Relaxed structures: CaPtAl

Films of CaPtAl with (010) faces were cut to different thicknesses. Each has the bulk's composition, and bare surfaces. Indices refer to the conventional cell of the ordered crystal (Pbcm). The in-plane lattice was held at the bulk's, and all atoms relaxed.

The (010) surface of CaPtAl (Pbcm), 3.8 Å film, relaxed in r2SCAN:
6
Lattice="5.6629 0 0 0 5.8588 0 0 0 16.3947" pbc="T T F"
Pt 1.416 3.811 6.94
Ca 4.247 5.134 7.022
Al 0 2.308 8.197
Al 2.831 2.308 8.197
Ca 1.416 5.134 9.373
Pt 4.247 3.811 9.455

The (010) surface of CaPtAl (Pbcm), 3.8 Å film, relaxed in PBEsol:
6
Lattice="5.6171 0 0 0 5.7706 0 0 0 16.3947" pbc="T T F"
Pt 1.404 3.8 7.006
Ca 4.213 5.063 6.978
Al 0 2.22 8.197
Al 2.809 2.22 8.197
Pt 4.213 3.8 9.389
Ca 1.404 5.063 9.416

The (010) surface of CaPtAl (Pbcm), 7.5 Å film, relaxed in r2SCAN:
12
Lattice="5.6629 0 0 0 5.8588 0 0 0 20.1647" pbc="T T F"
Pt 1.416 3.664 6.813
Ca 4.247 5.028 6.992
Al 0 2.34 8.267
Al 2.831 2.34 8.267
Ca 1.416 5.091 9.29
Pt 4.247 3.805 9.807
Pt 1.416 2.054 10.358
Ca 4.247 0.768 10.875
Al 0 3.519 11.898
Al 2.832 3.519 11.898
Ca 1.416 0.831 13.173
Pt 4.247 2.195 13.352

The (010) surface of CaPtAl (Pbcm), 7.5 Å film, relaxed in PBEsol:
12
Lattice="5.6171 0 0 0 5.7706 0 0 0 20.1647" pbc="T T F"
Pt 1.404 3.645 6.831
Ca 4.213 4.957 7.013
Al 0.002 2.269 8.255
Al 2.806 2.269 8.255
Ca 1.404 5.01 9.297
Pt 4.213 3.734 9.801
Pt 1.404 2.037 10.364
Ca 4.213 0.76 10.868
Al 2.811 3.502 11.909
Al 5.615 3.502 11.909
Ca 1.404 0.814 13.152
Pt 4.213 2.125 13.334

The (010) surface of CaPtAl (Pbcm), 11.3 Å film, relaxed in r2SCAN:
18
Lattice="5.6629 0 0 0 5.8588 0 0 0 23.9347" pbc="T T F"
Pt 1.416 3.734 6.834
Ca 4.247 5.088 7.036
Al 2.861 2.404 8.271
Al 5.633 2.404 8.271
Ca 1.416 5.086 9.35
Pt 4.247 3.836 9.889
Pt 1.416 2.061 10.311
Ca 4.247 0.786 10.809
Al 0 3.43 11.967
Al 2.831 3.43 11.967
Ca 1.416 0.786 13.125
Pt 4.247 2.061 13.624
Pt 1.416 3.836 14.046
Ca 4.247 5.086 14.584
Al 0.029 2.404 15.663
Al 2.802 2.404 15.663
Ca 1.416 5.088 16.899
Pt 4.247 3.734 17.101

The (010) surface of CaPtAl (Pbcm), 11.3 Å film, relaxed in PBEsol:
18
Lattice="5.6171 0 0 0 5.7706 0 0 0 23.9347" pbc="T T F"
Pt 1.404 3.704 6.836
Ca 4.213 5.011 7.04
Al 2.833 2.326 8.247
Al 5.593 2.326 8.247
Ca 1.404 5.011 9.337
Pt 4.213 3.763 9.866
Pt 1.404 2.055 10.315
Ca 4.213 0.781 10.818
Al 0 3.419 11.967
Al 2.809 3.419 11.967
Ca 1.404 0.781 13.117
Pt 4.213 2.055 13.62
Pt 1.404 3.763 14.069
Ca 4.213 5.011 14.597
Al 0.025 2.326 15.688
Al 2.784 2.326 15.688
Ca 1.404 5.011 16.894
Pt 4.213 3.704 17.099

The (010) surface of CaPtAl (Pbcm), 15.1 Å film, relaxed in r2SCAN:
24
Lattice="5.6629 0 0 0 5.8588 0 0 0 27.7047" pbc="T T F"
Pt 1.416 3.747 6.843
Ca 4.247 5.106 7.065
Al 2.856 2.415 8.28
Al 5.638 2.415 8.28
Ca 1.416 5.1 9.359
Pt 4.247 3.851 9.886
Pt 1.416 2.062 10.321
Ca 4.247 0.805 10.818
Al 2.842 3.432 11.965
Al 5.653 3.432 11.965
Ca 1.416 0.79 13.139
Pt 4.247 2.064 13.673
Pt 1.416 3.795 14.032
Ca 4.247 5.068 14.566
Al 0.01 2.427 15.74
Al 2.821 2.427 15.74
Ca 1.416 5.054 16.887
Pt 4.247 3.797 17.384
Pt 1.416 2.007 17.819
Ca 4.247 0.759 18.345
Al 0.025 3.444 19.424
Al 2.807 3.444 19.424
Ca 1.416 0.752 20.639
Pt 4.247 2.112 20.862

The (010) surface of CaPtAl (Pbcm), 15.1 Å film, relaxed in PBEsol:
24
Lattice="5.6171 0 0 0 5.7706 0 0 0 27.7047" pbc="T T F"
Pt 1.404 3.706 6.846
Ca 4.213 5.008 7.067
Al 2.829 2.325 8.257
Al 5.597 2.325 8.257
Ca 1.404 5.008 9.347
Pt 4.213 3.763 9.865
Pt 1.404 2.032 10.32
Ca 4.213 0.781 10.823
Al 2.817 3.402 11.963
Al 5.608 3.402 11.963
Ca 1.404 0.774 13.124
Pt 4.213 2.042 13.66
Pt 1.404 3.729 14.044
Ca 4.213 4.997 14.581
Al 0.009 2.368 15.742
Al 2.8 2.368 15.742
Ca 1.404 4.99 16.881
Pt 4.213 3.738 17.385
Pt 1.404 2.008 17.84
Ca 4.213 0.762 18.358
Al 0.02 3.445 19.448
Al 2.789 3.445 19.448
Ca 1.404 0.762 20.638
Pt 4.213 2.064 20.859
